Crystal record: Na2LiPI6 (R3)

Na2LiPI6 was derived from Na2LiAsI6 (R3) by replacing As by P.

Method
The geometry is from r2SCAN (500 eV cutoff) under symmetry constraints. Single-point runs followed with the hybrid HSE06. Values from PBEsol follow a separate relaxation.

Computing times, on virtual CPUs of a shared Intel Xeon server
Method | k-points | One run
r2SCAN | 4×4×4 | 2.2 min on 2 CPUs
PBEsol | 4×4×4 | 2.2 min on 1 CPU
HSE06 | 3×3×3 | 2.9 min on 2 CPUs
Hartree-Fock | 3×3×3 | 12 min on 2 CPUs
One run is the wall time to compute the 10-atom cell from scratch, at fixed geometry with those k-points, plus any analysis of its bands, orbitals and charges, which differs between methods.

Spin-orbit coupling is left out of the properties listed below, though the crystal holds I. The formation energy's elemental references include the I2 molecule and orthorhombic P.

Structure
data_Na2LiPI6
_symmetry_space_group_name_H-M 'R3'
_symmetry_Int_Tables_number 146
_cell_length_a 7.475
_cell_length_b 7.475
_cell_length_c 22.334
_cell_angle_alpha 90
_cell_angle_beta 90
_cell_angle_gamma 120
loop_
_atom_site_label
_atom_site_fract_x
_atom_site_fract_y
_atom_site_fract_z
Li1 0 0 0.1657
Na1 0 0 0.0022
Na2 0 0 0.4979
P1 0 0 0.8286
I1 0.3547 0.028 0.0884
I2 0.3532 0.3159 0.2365

Properties
Property | r2SCAN | HSE06 | PBEsol
Band gap (eV) | 2.67 | 3.13 | 2.48
Formation energy (eV/atom) | −0.985 | n/a | −0.930
Volume per atom (Å³) | 36.03 | n/a | 34.85
Mean static permittivity | 14.9 | n/a | 11.4

In r2SCAN the gap is indirect; the valence edge is mainly I p; the conduction edge is mainly P p and I p. Hartree-Fock typically makes a semiconductor's gap 5.9 eV too wide. Hartree-Fock in a DFT program disagrees on the band gap, giving 8.14 eV.

Stability
At 0 K, r2SCAN finds no imaginary vibration at the zone centre, though the machine-learned potential PET-MAD-S 1.6+D3(BJ) finds a vibration that is very soft or unstable.